Relaxed structures: La2TaNbO8

Shear strain was applied to La2TaNbO8 between [100] and [010]. The strain is the decrease of the right angle between them, in hundredths of a radian. Indices refer to the conventional cell of the ordered crystal (P2). Only the atoms relaxed in the strained cells.

La2TaNbO8 (P2), relaxed in HSE06 (VASP):
{"group": "P2", "cell": {"a": 5.299, "b": 5.711, "c": 5.467, "beta": 96.44}, "sites": [["La", "1a", 0, 0.2372, 0], ["La", "1b", 0, 0.765, 0.5], ["Nb", "1c", 0.5, 0.6853, 0], ["O", "2e", 0.2601, 0.1015, 0.3636], ["O", "2e", 0.2602, 0.8961, 0.8665], ["O", "2e", 0.2765, 0.4377, 0.741], ["O", "2e", 0.2811, 0.5618, 0.2431], ["Ta", "1d", 0.5, 0.3184, 0.5]]}

La2TaNbO8 (P2), +0.75% shear strain between [100] and [010], relaxed in HSE06 (VASP):
12
Lattice="5.2991 0.02 0.0154 0.0213 5.7123 0.0001 -0.6304 -0.0024 5.43" pbc="T T T"
Nb 2.667 3.924 0.011
O 3.85 5.133 0.735
O 1.346 3.214 1.324
O 3.681 2.515 1.417
O 1.157 0.584 1.979
Ta 2.338 1.828 2.72
La 4.995 4.388 2.732
O 3.527 0.594 3.468
O 1.009 2.503 4.029
O 3.342 3.222 4.12
O 0.847 5.121 4.708
La -0.62 1.353 5.429

La2TaNbO8 (P2), +0.75% shear strain between [100] and [010], relaxed in PBEsol (VASP):
12
Lattice="5.2887 0.0198 -0.0001 0.0212 5.6626 0 -0.645 -0.0024 5.417" pbc="T T T"
Nb 2.663 3.892 0.003
O 3.853 5.119 0.723
O 1.327 3.17 1.307
O 3.678 2.507 1.411
O 1.14 0.549 1.97
Ta 2.325 1.81 2.705
La 4.979 4.348 2.71
O 3.518 0.561 3.45
O 0.987 2.494 4.008
O 3.336 3.181 4.106
O 0.82 5.105 4.691
La -0.636 1.344 5.416

La2TaNbO8 (P2), +0.75% shear strain between [100] and [010], relaxed in r2SCAN (VASP):
12
Lattice="5.3102 0.02 0.0236 0.0213 5.7111 0.0001 -0.6234 -0.0024 5.4518" pbc="T T T"
Nb 2.674 3.936 0.015
O 3.859 5.153 0.756
O 1.344 3.208 1.319
O 3.696 2.516 1.444
O 1.169 0.566 1.979
Ta 2.346 1.814 2.734
La 5.011 4.385 2.751
O 3.532 0.577 3.498
O 1.012 2.504 4.034
O 3.363 3.218 4.154
O 0.857 5.139 4.718
La -0.615 1.356 5.45

La2TaNbO8 (P2), +1.5% shear strain between [100] and [010], relaxed in HSE06 (VASP):
12
Lattice="5.2991 0.04 0.0154 0.0426 5.7123 0.0001 -0.6304 -0.0049 5.43" pbc="T T T"
Nb 2.686 3.935 0.014
O 3.865 5.148 0.735
O 1.356 3.218 1.323
O 3.691 2.529 1.418
O 1.164 0.587 1.98
Ta 2.341 1.837 2.716
La 5.007 4.407 2.735
O 3.534 0.608 3.47
O 1.019 2.506 4.03
O 3.352 3.236 4.119
O 0.862 5.123 4.707
La -0.61 1.351 5.427

La2TaNbO8 (P2), +1.5% shear strain between [100] and [010], relaxed in PBEsol (VASP):
12
Lattice="5.2887 0.0397 -0.0001 0.0425 5.6626 0 -0.645 -0.0048 5.417" pbc="T T T"
Nb 2.681 3.902 0.006
O 3.867 5.135 0.722
O 1.337 3.174 1.305
O 3.689 2.522 1.413
O 1.147 0.552 1.971
Ta 2.328 1.818 2.702
La 4.991 4.366 2.711
O 3.525 0.575 3.451
O 0.997 2.496 4.01
O 3.346 3.195 4.105
O 0.835 5.107 4.689
La -0.627 1.342 5.415

La2TaNbO8 (P2), +1.5% shear strain between [100] and [010], relaxed in r2SCAN (VASP):
12
Lattice="5.3102 0.04 0.0236 0.0426 5.7111 0.0002 -0.6234 -0.0049 5.4518" pbc="T T T"
Nb 2.692 3.946 0.019
O 3.874 5.168 0.755
O 1.354 3.212 1.318
O 3.707 2.532 1.445
O 1.175 0.569 1.98
Ta 2.349 1.823 2.73
La 5.023 4.404 2.753
O 3.539 0.592 3.5
O 1.023 2.506 4.034
O 3.373 3.232 4.153
O 0.872 5.141 4.717
La -0.605 1.354 5.449

La2TaNbO8 (P2), +2.25% shear strain between [100] and [010], relaxed in HSE06 (VASP):
12
Lattice="5.2991 0.06 0.0154 0.0638 5.7123 0.0002 -0.6304 -0.0073 5.43" pbc="T T T"
Nb 2.704 3.945 0.018
O 3.879 5.163 0.734
O 1.366 3.223 1.322
O 3.702 2.543 1.419
O 1.172 0.591 1.98
Ta 2.345 1.845 2.713
La 5.019 4.425 2.737
O 3.541 0.622 3.471
O 1.03 2.509 4.03
O 3.362 3.249 4.119
O 0.876 5.126 4.706
La -0.6 1.349 5.425

La2TaNbO8 (P2), +2.25% shear strain between [100] and [010], relaxed in PBEsol (VASP):
12
Lattice="5.2887 0.0595 -0.0001 0.0637 5.6626 0 -0.645 -0.0073 5.417" pbc="T T T"
Nb 2.699 3.912 0.009
O 3.882 5.15 0.722
O 1.346 3.178 1.304
O 3.7 2.537 1.415
O 1.154 0.555 1.972
Ta 2.331 1.826 2.699
La 5.003 4.384 2.712
O 3.532 0.59 3.454
O 1.008 2.498 4.011
O 3.355 3.209 4.103
O 0.85 5.109 4.687
La -0.617 1.34 5.414

La2TaNbO8 (P2), +2.25% shear strain between [100] and [010], relaxed in r2SCAN (VASP):
12
Lattice="5.3102 0.06 0.0236 0.064 5.7111 0.0003 -0.6234 -0.0073 5.4518" pbc="T T T"
Nb 2.711 3.957 0.023
O 3.889 5.184 0.754
O 1.363 3.216 1.317
O 3.717 2.546 1.446
O 1.183 0.572 1.98
Ta 2.353 1.831 2.727
La 5.035 4.422 2.755
O 3.546 0.606 3.501
O 1.033 2.508 4.035
O 3.383 3.246 4.153
O 0.887 5.143 4.715
La -0.595 1.352 5.447
